RbTlZn2Bi2 (P-3m1)

RbTlZn2Bi2 was modelled from RbTlZn2Sb2 (P-3m1) by replacing Sb by Bi.

How was it computed?
The geometry is from PBEsol (VASP, 450 eV cutoff) under symmetry constraints. Single-point runs followed with the hybrid HSE06 (VASP). Values from the machine-learned potential PET-OMat-S and r2SCAN (GPAW) follow a separate relaxation.

Computing times, on virtual CPUs of a shared Intel Xeon server
Method | k-points | One run
PBEsol (VASP) | 9×9×3 | not given
r2SCAN (GPAW) | 9×9×3 | 1.9 min on 8 CPUs
HSE06 (VASP) | 10×10×4 | not given
PET-OMat-S | n/a | under 1 s on 1 CPU
One run is the wall time to compute the 6-atom cell from scratch, at fixed geometry with those k-points, plus any analysis of its bands, orbitals and charges, which differs between methods. HSE06 (VASP) takes its exact exchange from every second k-point along each axis.

HSE06 tends to make a metal's bands too wide and its moments too large, so a GGA is often nearer to measurement. The density of states is a broadened average over interpolated bands, and can be 20% or more from the value at the Fermi level itself.

Where are the atoms?
The crystal is trigonal (P-3m1). Its primitive cell in fractional coordinates:
a, b, c = 4.685, 4.685, 10.008 Å; α, β, γ = 90°, 90°, 120°
Zn 0.3333 0.6667 0.3048
Zn 0.6667 0.3333 0.6952
Rb 0 0 0
Bi 0.3333 0.6667 0.7279
Bi 0.6667 0.3333 0.2721
Tl 0 0 0.5

What is known of its stability?
At 0 K, PET-OMat-S finds no imaginary vibration in a supercell of 24 atoms.

What does the calculation predict?
Property | PBEsol | HSE06 | PET-OMat-S | r2SCAN
Formation energy (eV/atom) | −0.074 | n/a | −0.095 | n/a
Volume per atom (Å³) | 31.70 | n/a | 34.56 | 33.33
Bulk modulus (GPa) | 26 | n/a | 21 | 25
Density of states at E_F (states/eV per atom) | 0.10 | 0.04 | n/a | 0.07
Shear modulus (GPa) | 13 | n/a | 13 | 15
Debye temperature from elasticity (K) | 139 | n/a | 139 | 149

It has no band gap in PBEsol. It has none in HSE06 either. MS-B86bl in the program VASP has no result, as its relaxation didn't settle in 14 steps.